Computed properties of BaCa3Te4 (P4/mmm)

BaCa3Te4 was built from BaCa3S4 (P4/mmm) by replacing S by Te.

Structure relaxed by HSE06 in our DFT code. Relaxed separately: r2SCAN (our DFT code), the hybrid CAM-B3LYP+SOC (our DFT code) and the machine-learned potential SevenNet-l3i5+D3(BJ).

Computing times, on virtual CPUs of a shared AMD EPYC server
Method | k-points | One run
HSE06 (our DFT code) | 6×6×2 | 38 s on 4 CPUs
r2SCAN (our DFT code) | 6×6×2 | 31 s on 1 CPU
MVS (VASP) | 6×6×2 | not given
TASK (GPAW) | 6×6×2 | not given
CAM-B3LYP+SOC (our DFT code) | 5×5×2 | 1.8 min on 8 CPUs
SevenNet-l3i5+D3(BJ) | n/a | under 1 s on 1 CPU
One run is the wall time to compute the 8-atom cell from scratch, at fixed geometry with those k-points, plus any analysis of its bands, orbitals and charges, which differs between methods. Semilocal runs correct the energies, forces and stresses of CAM-B3LYP+SOC (our DFT code) for a coarse k-mesh, and a single run's time leaves them out.

CAM-B3LYP is a long-range-corrected hybrid that was made for molecules, and leaves out a solid's screening. CAM-B3LYP typically makes a semiconductor's gap 2.5 eV too wide.

Property | HSE06 | r2SCAN | CAM-B3LYP+SOC | SevenNet-l3i5+D3(BJ)
Band gap (eV) | 2.21 | 1.89 | 4.58 | n/a
Formation energy (eV/atom) | −1.843 | −1.916 | n/a | −1.673
Volume per atom (Å³) | 35.63 | 35.76 | 36.28 | 34.61
Bulk modulus (GPa) | n/a | n/a | 36 | 36
Harmonic-mean electron mass (m_e) | n/a | 0.376 | n/a | n/a
Harmonic-mean hole mass (m_e) | n/a | 0.37 | n/a | n/a
Shear modulus (GPa) | n/a | n/a | 23 | 18
Debye temperature from elasticity (K) | n/a | n/a | 228 | 199
Highest TO phonon at Γ (cm⁻¹) | 196 | 197 | 196 | 193

In HSE06 the gap is direct.

At 0 K, HSE06 finds no imaginary vibration at the zone centre.

data_BaCa3Te4
_symmetry_space_group_name_H-M 'P4/mmm'
_symmetry_Int_Tables_number 123
_cell_length_a 4.669
_cell_length_b 4.669
_cell_length_c 13.075
_cell_angle_alpha 90
_cell_angle_beta 90
_cell_angle_gamma 90
loop_
_atom_site_label
_atom_site_fract_x
_atom_site_fract_y
_atom_site_fract_z
Te1 0.5 0.5 0
Te2 0.5 0.5 0.5
Te3 0 0 0.261
Ca1 0 0 0.5
Ca2 0.5 0.5 0.2569
Ba1 0 0 0

Ba has 6 Te at 3.30 to 3.41 Å; Ca has 6 Te at 3.12 to 3.36 Å.